Relaxed structures: LaZn

In LaZn, every La atom was replaced by Ti or Ag. Each began in the structure of LaZn, and the atoms and the lattice relaxed within its symmetry.

AgZn (Pm-3m), unstable to distortion according to a learned potential, relaxed in PBE (Quantum ESPRESSO):
{"group": "Pm-3m", "cell": {"a": 3.176}, "sites": [["Ag", "1a", 0, 0, 0], ["Zn", "1b", 0.5, 0.5, 0.5]]}
